Relaxed structures: PbSiCSn

In PbSiCSn at 3 GPa, every Pb atom was replaced by Nb or Hf. Each began in the structure of PbSiCSn, and the atoms and the lattice relaxed at 3 GPa within its symmetry.

PbSiCSn (R3m), at 3 GPa, relaxed in PBE (VASP):
{"group": "R3m", "cell": {"a": 3.289, "c": 51.781}, "sites": [["C", "3a", 0, 0, 0.4902], ["C", "3a", 0, 0, 0.7626], ["Pb", "3a", 0, 0, 0.031], ["Pb", "3a", 0, 0, 0.2436], ["Si", "3a", 0, 0, 0.0852], ["Si", "3a", 0, 0, 0.5255], ["Sn", "3a", 0, 0, 0.3061], ["Sn", "3a", 0, 0, 0.8058]]}

NbSiCSn (R3m), at 3 GPa, relaxed in PBE (VASP):
{"group": "R3m", "cell": {"a": 3.171, "c": 46.099}, "sites": [["C", "3a", 0, 0, 0.2395], ["C", "3a", 0, 0, 0.5037], ["Nb", "3a", 0, 0, 0.7573], ["Nb", "3a", 0, 0, 0.9772], ["Si", "3a", 0, 0, 0.4647], ["Si", "3a", 0, 0, 0.9199], ["Sn", "3a", 0, 0, 0.1919], ["Sn", "3a", 0, 0, 0.6959]]}

HfSiCSn (R3m), at 3 GPa, relaxed in PBE (VASP):
{"group": "R3m", "cell": {"a": 3.224, "c": 47.319}, "sites": [["C", "3a", 0, 0, 0.4951], ["C", "3a", 0, 0, 0.7617], ["Hf", "3a", 0, 0, 0.0234], ["Hf", "3a", 0, 0, 0.2427], ["Si", "3a", 0, 0, 0.0819], ["Si", "3a", 0, 0, 0.5331], ["Sn", "3a", 0, 0, 0.3039], ["Sn", "3a", 0, 0, 0.8082]]}
